Crystal record: BiAsSb2S2Te4 (Cm)

This crystal was built from BiSbSTe2 (C2/m; itself made from Sb2Te3 by substitution) by replacing 50% of the Bi by As in an ordered pattern.

Method
The geometry is from PBE+D3(BJ) (VASP, 450 eV cutoff) under symmetry constraints. Values from the machine-learned potential SevenNet-l3i5+D3(BJ) follow a separate relaxation.

Computing times, on virtual CPUs of a shared server
Method | k-points | One run
PBE+D3(BJ) (VASP) | 6×4×6 | 3.8 min on 2 CPUs
SevenNet-l3i5+D3(BJ) | n/a | under 1 s on 1 CPU
One run is the wall time to compute the 10-atom cell from scratch, at fixed geometry with those k-points, plus any analysis of its bands, orbitals and charges, which differs between methods.

Spin-orbit coupling is left out of the properties listed below, though the crystal holds Bi and Te. The formation energy's elemental references include the S8 molecule.

Properties
Property | Method and value
Band gap (eV) | PBE+D3(BJ) gives 0.20
Formation energy (eV/atom) | PBE+D3(BJ) gives −0.155, SevenNet-l3i5+D3(BJ) gives −0.176
Volume per atom (Å³) | PBE+D3(BJ) gives 28.74, SevenNet-l3i5+D3(BJ) gives 29.01
Bulk modulus (GPa) | SevenNet-l3i5+D3(BJ) gives 27

Stability
At 0 K, SevenNet-l3i5+D3(BJ) finds a vibration that is very soft or unstable. Its PBE+D3(BJ) energy of mixing from BiSbSTe2 and AsSbSTe2 in the C2/m structure is −4 meV/atom.

Structure
The crystal is monoclinic (Cm). Its primitive cell in POSCAR format:
BiAsSb2S2Te4
1.0
0 4.1107 0
-0.7804 0 7.0739
9.879 -2.0554 0.0258
S Sb Te As Bi
2 2 4 1 1
Direct
0.1735 0.3781 0.3471
0.8306 0.5973 0.6611
0.6111 0.2019 0.2222
0.4028 0.7948 0.8056
0.3133 0.1335 0.6266
0.9968 0.0109 0.9936
0.6958 0.8871 0.3916
0.4935 0.4795 0.9871
0.8878 0.3268 0.7756
0.0948 0.6901 0.1896